Relaxed structures: Cd6S5Te

A uniaxial stress strained Cd6S5Te along [1-100]. Positive strain is tensile. Indices refer to the conventional cell of the ordered crystal (R3). On the hexagonal axes of the simpler crystal in which S and Te aren't told apart, [1-100] is of the type <11-20>. The atoms and the rest of the lattice relaxed, so that the only stress is the imposed one.

Cd6S5Te (R3), relaxed in HSE06 (VASP):
{"group": "R3", "cell": {"a": 7.354, "c": 20.751}, "sites": [["Cd", "3a", 0, 0, 0.0036], ["Cd", "3a", 0, 0, 0.3255], ["Cd", "3a", 0, 0, 0.6618], ["Cd", "9b", 0.0057, 0.3623, 0.5025], ["S", "3a", 0, 0, 0.1273], ["S", "3a", 0, 0, 0.7875], ["S", "9b", 0.0001, 0.327, 0.959], ["Te", "3a", 0, 0, 0.4598]]}

Cd6S5Te (R3), -0.5% uniaxial strain along [1-100], relaxed in HSE06 (VASP):
12
Lattice="-2.1124 3.6845 -6.9242 4.2243 -0.0009 -6.9246 -2.1124 -3.6864 -6.9252" pbc="T T T"
S 0 -0.01 -16.357
Cd 0 -0.001 -13.75
S 0.04 -2.475 -12.996
S -2.154 1.212 -12.995
S 2.112 1.282 -12.995
Cd 0.037 -2.652 -10.443
Cd -2.296 1.291 -10.441
Cd 2.259 1.355 -10.441
Te 0 -0.011 -9.549
Cd -0.001 0 -6.764
S -0.001 -0.008 -2.644
Cd 0 0.001 -0.076

Cd6S5Te (R3), -0.5% uniaxial strain along [1-100], relaxed in PBEsol (VASP):
12
Lattice="-2.0906 3.6468 -6.8557 4.1809 -0.0011 -6.8561 -2.0906 -3.6489 -6.8568" pbc="T T T"
S 0.001 -0.011 -16.178
Cd 0 -0.001 -13.6
S 0.043 -2.452 -12.869
S -2.135 1.198 -12.868
S 2.091 1.273 -12.868
Cd 0.042 -2.631 -10.343
Cd -2.28 1.275 -10.34
Cd 2.237 1.348 -10.34
Te 0 -0.012 -9.457
Cd -0.001 0 -6.696
S -0.001 -0.009 -2.624
Cd 0 0.001 -0.087

Cd6S5Te (R3), -0.5% uniaxial strain along [1-100], relaxed in r2SCAN (VASP):
12
Lattice="-2.1101 3.6805 -6.915 4.2197 -0.0011 -6.9155 -2.11 -3.6826 -6.9162" pbc="T T T"
S 0 -0.011 -16.322
Cd 0 -0.001 -13.72
S 0.044 -2.475 -12.981
S -2.155 1.208 -12.979
S 2.11 1.285 -12.979
Cd 0.042 -2.653 -10.432
Cd -2.3 1.287 -10.428
Cd 2.257 1.361 -10.428
Te 0 -0.012 -9.537
Cd -0.001 0 -6.751
S -0.001 -0.009 -2.649
Cd 0 0.001 -0.089

Cd6S5Te (R3), +0.5% uniaxial strain along [1-100], relaxed in HSE06 (VASP):
12
Lattice="-2.1333 3.6694 -6.9092 4.2671 0.001 -6.9088 -2.1333 -3.6675 -6.9082" pbc="T T T"
S 0 0.01 -16.323
Cd 0 0.001 -13.715
S 0.04 -2.476 -12.968
S -2.174 1.194 -12.97
S 2.135 1.263 -12.969
Cd 0.037 -2.634 -10.412
Cd -2.319 1.289 -10.414
Cd 2.283 1.351 -10.415
Te 0 0.012 -9.532
Cd 0.001 0 -6.746
S 0.001 0.008 -2.64
Cd 0 -0.001 -0.071

Cd6S5Te (R3), +0.5% uniaxial strain along [1-100], relaxed in PBEsol (VASP):
12
Lattice="-2.1115 3.6314 -6.8405 4.2231 0.0011 -6.8399 -2.1115 -3.6292 -6.8393" pbc="T T T"
S -0.001 0.011 -16.143
Cd 0 0.001 -13.564
S 0.043 -2.453 -12.84
S -2.156 1.18 -12.842
S 2.113 1.253 -12.842
Cd 0.041 -2.612 -10.311
Cd -2.303 1.274 -10.313
Cd 2.262 1.346 -10.314
Te 0 0.013 -9.441
Cd 0.001 0 -6.678
S 0.001 0.009 -2.62
Cd 0 -0.001 -0.081

Cd6S5Te (R3), +0.5% uniaxial strain along [1-100], relaxed in r2SCAN (VASP):
12
Lattice="-2.131 3.665 -6.8997 4.2624 0.0011 -6.8992 -2.131 -3.6627 -6.8985" pbc="T T T"
S 0 0.012 -16.287
Cd 0 0 -13.684
S 0.044 -2.475 -12.951
S -2.176 1.19 -12.953
S 2.133 1.265 -12.953
Cd 0.042 -2.635 -10.399
Cd -2.323 1.285 -10.402
Cd 2.281 1.357 -10.402
Te 0 0.013 -9.519
Cd 0.001 0 -6.732
S 0.001 0.009 -2.645
Cd 0 -0.002 -0.083

Cd6S5Te (R3), +1% uniaxial strain along [1-100], relaxed in HSE06 (VASP):
12
Lattice="-2.1438 3.6617 -6.9016 4.2884 0.0019 -6.9008 -2.1438 -3.6578 -6.8995" pbc="T T T"
S -0.001 0.02 -16.306
Cd 0 0.001 -13.697
S 0.04 -2.476 -12.954
S -2.184 1.186 -12.957
S 2.146 1.254 -12.956
Cd 0.037 -2.626 -10.397
Cd -2.331 1.287 -10.401
Cd 2.295 1.349 -10.401
Te 0 0.023 -9.523
Cd 0.001 0 -6.737
S 0.002 0.016 -2.639
Cd -0.001 -0.002 -0.068

Cd6S5Te (R3), +1% uniaxial strain along [1-100], relaxed in PBEsol (VASP):
12
Lattice="-2.1219 3.6235 -6.833 4.2441 0.0023 -6.8319 -2.122 -3.619 -6.8306" pbc="T T T"
S -0.002 0.023 -16.126
Cd 0 0.001 -13.546
S 0.042 -2.453 -12.826
S -2.166 1.171 -12.829
S 2.124 1.244 -12.829
Cd 0.041 -2.603 -10.295
Cd -2.315 1.273 -10.3
Cd 2.273 1.344 -10.301
Te -0.001 0.025 -9.432
Cd 0.001 0 -6.668
S 0.002 0.018 -2.619
Cd 0 -0.002 -0.079

Cd6S5Te (R3), +1% uniaxial strain along [1-100], relaxed in r2SCAN (VASP):
12
Lattice="-2.1415 3.6571 -6.8919 4.2837 0.0022 -6.891 -2.1415 -3.6526 -6.8895" pbc="T T T"
S -0.001 0.023 -16.27
Cd 0.001 0.001 -13.666
S 0.044 -2.476 -12.936
S -2.186 1.181 -12.94
S 2.144 1.255 -12.94
Cd 0.042 -2.625 -10.382
Cd -2.334 1.284 -10.388
Cd 2.293 1.356 -10.388
Te 0 0.025 -9.51
Cd 0.001 0 -6.723
S 0.002 0.018 -2.643
Cd -0.001 -0.003 -0.08

Cd6S5Te (R3), +1% uniaxial strain along [1-100], other dimensions held, relaxed in HSE06 (VASP):
12
Lattice="-2.1441 3.6769 -6.917 4.2882 0 -6.917 -2.1441 -3.6769 -6.917" pbc="T T T"
S -0.001 0.01 -16.348
Cd 0 -0.001 -13.733
S 0.039 -2.486 -12.985
S -2.184 1.193 -12.986
S 2.146 1.26 -12.986
Cd 0.035 -2.64 -10.423
Cd -2.329 1.291 -10.425
Cd 2.294 1.351 -10.425
Te 0 0.013 -9.545
Cd 0 -0.001 -6.754
S 0.001 0.01 -2.643
Cd 0 -0.001 -0.066

Cd6S5Te (R3), +1% uniaxial strain along [1-100], other dimensions held, relaxed in PBEsol (VASP):
12
Lattice="-2.122 3.6391 -6.8481 4.2441 0 -6.8481 -2.122 -3.6391 -6.8481" pbc="T T T"
S -0.001 0.01 -16.17
Cd 0 -0.001 -13.583
S 0.041 -2.462 -12.857
S -2.165 1.18 -12.859
S 2.124 1.251 -12.858
Cd 0.039 -2.62 -10.321
Cd -2.312 1.275 -10.323
Cd 2.272 1.343 -10.323
Te 0 0.013 -9.453
Cd 0.001 0 -6.685
S 0.001 0.01 -2.623
Cd 0 0 -0.075

Cd6S5Te (R3), +1% uniaxial strain along [1-100], other dimensions held, relaxed in r2SCAN (VASP):
12
Lattice="-2.1417 3.6729 -6.9078 4.2835 0 -6.9078 -2.1417 -3.6729 -6.9078" pbc="T T T"
S -0.001 0.011 -16.314
Cd 0 -0.002 -13.704
S 0.042 -2.486 -12.969
S -2.185 1.189 -12.971
S 2.143 1.262 -12.97
Cd 0.04 -2.642 -10.409
Cd -2.333 1.288 -10.412
Cd 2.293 1.356 -10.412
Te 0 0.014 -9.533
Cd 0.001 -0.001 -6.74
S 0.001 0.011 -2.648
Cd 0 -0.001 -0.077
